Relaxed structures: In4GaP5

In In4GaP5, every P atom was replaced by N, As or Sb. Each began in the structure of In4GaP5, and the atoms and the lattice relaxed within its symmetry.

In4GaP5 (Imm2), relaxed in LDA (CP2K):
{"group": "Imm2", "cell": {"a": 4.064, "b": 20.35, "c": 5.753}, "sites": [["Ga", "2a", 0, 0, 0.9969], ["In", "4d", 0, 0.1972, 0.0014], ["In", "4d", 0, 0.4038, 0.9989], ["P", "2b", 0, 0.5, 0.7194], ["P", "4d", 0, 0.0936, 0.7585], ["P", "4d", 0, 0.3002, 0.7581]]}

In4GaN5 (Imm2), relaxed in LDA (CP2K):
{"group": "Imm2", "cell": {"a": 3.43, "b": 17.245, "c": 4.867}, "sites": [["Ga", "2a", 0, 0, 0.0044], ["In", "4d", 0, 0.1969, 0.9998], ["In", "4d", 0, 0.4045, 0.0012], ["N", "2b", 0, 0.5, 0.2899], ["N", "4d", 0, 0.0917, 0.2372], ["N", "4d", 0, 0.3005, 0.2397]]}

In4GaAs5 (Imm2), relaxed in PBEsol (VASP):
{"group": "Imm2", "cell": {"a": 4.245, "b": 21.242, "c": 6.002}, "sites": [["As", "2b", 0, 0.5, 0.2792], ["As", "4d", 0, 0.0941, 0.2423], ["As", "4d", 0, 0.3002, 0.2421], ["Ga", "2a", 0, 0, 0.0032], ["In", "4d", 0, 0.1973, 0.9982], ["In", "4d", 0, 0.4036, 0.0012]]}

In4GaAs5 (Imm2), relaxed in LDA (CP2K):
{"group": "Imm2", "cell": {"a": 4.215, "b": 21.09, "c": 5.959}, "sites": [["As", "2b", 0, 0.5, 0.7209], ["As", "4d", 0, 0.094, 0.7577], ["As", "4d", 0, 0.3002, 0.7578], ["Ga", "2a", 0, 0, 0.997], ["In", "4d", 0, 0.1973, 0.0017], ["In", "4d", 0, 0.4036, 0.9988]]}

In4GaSb5 (Imm2), relaxed in LDA (CP2K):
{"group": "Imm2", "cell": {"a": 4.515, "b": 22.571, "c": 6.376}, "sites": [["Ga", "2a", 0, 0, 0.998], ["In", "4d", 0, 0.1974, 0.0016], ["In", "4d", 0, 0.4032, 0.999], ["Sb", "2b", 0, 0.5, 0.7243], ["Sb", "4d", 0, 0.0946, 0.7564], ["Sb", "4d", 0, 0.3, 0.7569]]}

In4GaAs5 (Imm2), held on the lattice of In4GaP5, relaxed in PBEsol (VASP):
{"group": "Imm2", "cell": {"a": 4.091, "b": 20.482, "c": 5.79}, "sites": [["As", "2b", 0, 0.5, 0.7189], ["As", "4d", 0, 0.0934, 0.7575], ["As", "4d", 0, 0.2999, 0.7591], ["Ga", "2a", 0, 0, 0.9995], ["In", "4d", 0, 0.1966, 0.001], ["In", "4d", 0, 0.4037, 0.9982]]}

In4GaAs5 (Imm2), held on the lattice of In4GaP5, relaxed in LDA (CP2K):
{"group": "Imm2", "cell": {"a": 4.064, "b": 20.35, "c": 5.753}, "sites": [["As", "2b", 0, 0.5, 0.719], ["As", "4d", 0, 0.0933, 0.7576], ["As", "4d", 0, 0.2999, 0.759], ["Ga", "2a", 0, 0, 0.9997], ["In", "4d", 0, 0.1965, 0.0008], ["In", "4d", 0, 0.4037, 0.9982]]}
